Relaxed structures: Al2O3

One point defect at a time was put into Al2O3: O vacancy; Al vacancy. The perfect cell has 40 atoms. Its lattice was held, and the atoms relaxed.

A neutral O vacancy in Al2O3 (R-3c), 40-atom cell, relaxed in PBE (Quantum ESPRESSO):
{"group": "C2", "cell": {"a": 10.379, "b": 9.634, "c": 7.08, "beta": 95.82}, "sites": [["Al", "4c", 0.102, 0.75, 0.3977], ["Al", "4c", 0.1021, 0.2501, 0.8977], ["Al", "4c", 0.1023, 0.7508, 0.8977], ["Al", "4c", 0.1035, 0.2477, 0.3969], ["Al", "4c", 0.1382, 0.4955, 0.5971], ["Al", "4c", 0.1476, 0.5004, 0.1017], ["Al", "4c", 0.1489, 0.0005, 0.1044], ["Al", "4c", 0.1492, 0.0001, 0.6005], ["O", "2a", 0, 0.0975, 0], ["O", "2a", 0, 0.5976, 0], ["O", "2b", 0, 0.9037, 0.5], ["O", "4c", 0.076, 0.3273, 0.1547], ["O", "4c", 0.0761, 0.6741, 0.6529], ["O", "4c", 0.0761, 0.1754, 0.652], ["O", "4c", 0.0769, 0.827, 0.1531], ["O", "4c", 0.1723, 0.4234, 0.8463], ["O", "4c", 0.1731, 0.5769, 0.3458], ["O", "4c", 0.1738, 0.9242, 0.8469], ["O", "4c", 0.1741, 0.0758, 0.3482], ["O", "4c", 0.2493, 0.3463, 0.4989], ["O", "4c", 0.2499, 0.1536, 0.0007]]}

A neutral Al vacancy in Al2O3 (R-3c), 40-atom cell, spin-polarized, relaxed in PBE (Quantum ESPRESSO):
{"group": "R3", "cell": {"a": 9.634, "c": 13.144}, "sites": [["Al", "3a", 0, 0, 0.3346], ["Al", "3a", 0, 0, 0.6462], ["Al", "3a", 0, 0, 0.8521], ["Al", "9b", 0.0017, 0.5023, 0.148], ["Al", "9b", 0.0033, 0.5028, 0.6463], ["Al", "9b", 0.004, 0.5008, 0.352], ["Al", "9b", 0.0087, 0.5012, 0.8524], ["O", "9b", 0.002, 0.6548, 0.2478], ["O", "9b", 0.0028, 0.346, 0.7531], ["O", "9b", 0.0138, 0.1805, 0.583], ["O", "9b", 0.0163, 0.8138, 0.0814], ["O", "9b", 0.1527, 0.1509, 0.75], ["O", "9b", 0.1629, 0.0003, 0.2573], ["O", "9b", 0.1676, 0.6793, 0.0826], ["O", "9b", 0.1703, 0.4877, 0.5858]]}
